Y2AlGaW2O12 (P-3)

Y2AlGaW2O12 was derived from ScInWO6 (P-31c) by replacing In by Al, then replacing 50% of the Al by Ga in an ordered pattern, then replacing Sc by Y.

Our DFT code relaxed the cell in r2SCAN, with our DFT code's soft PAW datasets, plane waves to 500 eV, Gaussian smearing of 0.02 eV. That geometry also served for the hybrid HSE06 (our DFT code). A copy was also relaxed with PBEsol (our DFT code).

Computing times, on virtual CPUs of a shared Intel Xeon server
Method | k-points | One run
r2SCAN (our DFT code) | 5×5×3 | 2 min on 1 CPU
PBEsol (our DFT code) | 5×5×3 | 89 s on 1 CPU
r2SCAN+D3(BJ)-ATM (our DFT code) | 5×5×3 | 85 s on 1 CPU
mBEEF (VASP) | 5×5×3 | not given
HSE06 (our DFT code) | 3×3×2 | 3.3 min on 1 CPU
DD-r2SCANH (our DFT code) | 3×3×2 | 3.5 min on 1 CPU
One run is the wall time to compute the 18-atom cell from scratch, at fixed geometry with those k-points, plus any analysis of its bands, orbitals and charges, which differs between methods. One run of DD-r2SCANH (our DFT code) leaves out the run for its permittivity.

An atom moved by 1.1 Å as the cell relaxed, so its bonds may not be those that it was built with. Spin-orbit coupling is left out of the properties listed below, though the crystal holds W.

data_Y2AlGaW2O12
_symmetry_space_group_name_H-M 'P-3'
_symmetry_Int_Tables_number 147
_cell_length_a 5.213
_cell_length_b 5.213
_cell_length_c 8.562
_cell_angle_alpha 90
_cell_angle_beta 90
_cell_angle_gamma 120
loop_
_atom_site_label
_atom_site_fract_x
_atom_site_fract_y
_atom_site_fract_z
O1 0.3527 0.2568 0.3873
O2 0.3426 0.0333 0.1256
Y1 0.3333 0.6667 0.3883
Ga1 0 0 0
Al1 0 0 0.5
W1 0.6667 0.3333 0.2175

Y has 6 O at 2.19 to 2.42 Å; Al has 6 O at 1.91 Å; Ga has 6 O at 2.02 Å.

At 0 K, r2SCAN finds no imaginary vibration at the zone centre.

Property | Method and value
Band gap (eV) | r2SCAN gives 3.71, HSE06 gives 4.79, PBEsol gives 3.27
Formation energy (eV/atom) | r2SCAN gives −2.789, PBEsol gives −2.630
Volume per atom (Å³) | r2SCAN gives 11.20, PBEsol gives 11.16
Mean static permittivity | r2SCAN gives 16.9, PBEsol gives 17.2
Bulk modulus (GPa) | PBEsol gives 103
Harmonic-mean electron mass (m_e) | r2SCAN gives 1.135, PBEsol gives 1.039

In r2SCAN the gap is indirect; the valence edge is mainly O p.